Relaxed structures: Rb2TiF5

Films of Rb2TiF5 were cut with (010) or (100) faces. Each has the bulk's composition, and bare surfaces. Indices refer to the conventional cell of the ordered crystal (Immm). The in-plane lattice was held at the bulk's, and all atoms relaxed.

The (010) surface of Rb2TiF5 (Immm), 12.6 Å film, spin-polarized, relaxed in r2SCAN:
32
Lattice="11.7113 0 0 0 4.1096 0 0 0 25.1962" pbc="T T F"
F 4.394 2.055 6.774
F 7.316 2.055 6.774
Rb 2.166 2.055 8.042
Ti 5.855 2.055 7.963
Rb 9.544 2.055 8.042
F 5.855 0 8.108
F 4.463 2.055 9.418
F 7.246 2.055 9.418
F 1.421 0 9.545
F 10.29 0 9.545
Ti -0.001 0 10.937
F -0.001 2.055 10.896
Rb 3.963 0 11.109
Rb 7.746 0 11.109
F 1.434 0 12.261
F 10.276 0 12.261
F 4.421 2.055 12.935
F 7.29 2.055 12.935
Rb 1.891 2.055 14.088
Rb 9.819 2.055 14.087
F 5.855 0 14.3
Ti 5.855 2.055 14.259
F 4.433 2.055 15.652
F 7.276 2.055 15.651
F 1.391 0 15.778
F 10.32 0 15.778
F 0 2.055 17.088
Ti 0 0 17.233
Rb 3.688 0 17.155
Rb 8.022 0 17.154
F 1.461 0 18.422
F 10.25 0 18.422

The (010) surface of Rb2TiF5 (Immm), 12.6 Å film, spin-polarized, relaxed in PBEsol:
32
Lattice="11.6573 0 0 0 4.017 0 0 0 25.1962" pbc="T T F"
F 4.422 2.009 6.713
F 7.231 2.009 6.713
Rb 2.139 2.009 7.892
Ti 5.827 2.009 7.935
Rb 9.515 2.009 7.893
F 5.827 0 8.037
F 4.455 2.009 9.374
F 7.198 2.009 9.374
F 1.408 0 9.53
F 10.246 0 9.53
Ti 11.656 0 10.911
F 11.656 2.009 10.896
Rb 3.877 0 11.085
Rb 7.778 0 11.085
F 1.389 0 12.287
F 10.266 0 12.286
F 4.438 2.009 12.909
F 7.219 2.009 12.91
Rb 1.95 2.009 14.111
Rb 9.707 2.009 14.111
F 5.829 0 14.3
Ti 5.829 2.009 14.285
F 4.419 2.009 15.666
F 7.239 2.009 15.667
F 1.372 0 15.822
F 10.287 0 15.822
F 0.001 2.009 17.16
Ti 0.001 0 17.261
Rb 3.689 0 17.304
Rb 7.97 0 17.303
F 1.405 0 18.483
F 10.254 0 18.483

The (100) surface of Rb2TiF5 (Immm), 10.0 Å film, spin-polarized, relaxed in r2SCAN:
40
Lattice="11.7113 0.0004 0 -0.0002 6.2182 0 0 0 21.0369" pbc="T T F"
F 4.508 1.869 6.129
F 7.203 4.349 6.129
Rb 9.692 2.985 6.402
Rb 2.019 3.234 6.402
F 0 0 6.46
F 7.284 1.756 6.548
F 4.427 4.463 6.548
Ti 5.856 3.109 6.556
Ti 0 0 8.411
Rb 3.867 0.135 8.377
F 1.392 1.458 8.394
F 10.319 4.761 8.394
Rb 7.844 6.083 8.377
F 10.255 1.288 8.465
F 5.856 3.109 8.501
F 1.456 4.931 8.465
F 0 0 10.518
F 7.158 1.697 10.518
F 4.366 1.795 10.518
Rb 1.929 3.139 10.518
Ti 5.856 3.109 10.518
Rb 9.782 3.079 10.518
F 7.345 4.423 10.518
F 4.553 4.521 10.518
F 5.856 3.109 12.536
Ti 0 0 12.626
F 10.255 1.288 12.572
F 1.392 1.458 12.643
F 10.319 4.761 12.643
F 1.456 4.931 12.572
Rb 3.867 0.135 12.66
Rb 7.844 6.083 12.66
F 7.284 1.756 14.489
Ti 5.856 3.109 14.48
F 4.427 4.463 14.489
F 0 0 14.577
Rb 9.692 2.985 14.635
Rb 2.019 3.234 14.635
F 4.508 1.869 14.908
F 7.203 4.349 14.908

The (100) surface of Rb2TiF5 (Immm), 10.0 Å film, spin-polarized, relaxed in PBEsol:
40
Lattice="11.6573 0.0004 0 -0.0002 6.3054 0 0 0 21.0369" pbc="T T F"
F 4.437 1.847 6.389
F 7.22 4.459 6.389
F 7.254 1.83 6.475
Rb 9.601 3.139 6.508
Rb 2.056 3.166 6.508
F 4.403 4.475 6.475
F 0 0 6.574
Ti 5.829 3.153 6.622
Rb 3.85 0.015 8.399
Rb 7.807 6.291 8.399
Ti 0 0 8.493
F 1.396 1.388 8.493
F 10.254 1.377 8.499
F 5.829 3.153 8.548
F 1.403 4.929 8.499
F 10.261 4.918 8.493
F 0 0 10.518
F 4.425 1.777 10.518
F 7.212 1.771 10.518
Rb 9.66 3.149 10.518
Rb 1.997 3.157 10.518
Ti 5.829 3.153 10.518
F 4.445 4.535 10.518
F 7.232 4.529 10.518
Ti 0 0 12.544
F 1.396 1.388 12.544
F 10.254 1.377 12.538
F 5.829 3.153 12.489
F 1.403 4.929 12.538
F 10.261 4.918 12.544
Rb 3.85 0.015 12.638
Rb 7.807 6.291 12.638
Ti 5.829 3.153 14.414
F 0 0 14.463
Rb 9.601 3.139 14.529
Rb 2.056 3.166 14.529
F 4.437 1.847 14.648
F 7.254 1.83 14.562
F 4.403 4.475 14.562
F 7.22 4.459 14.648
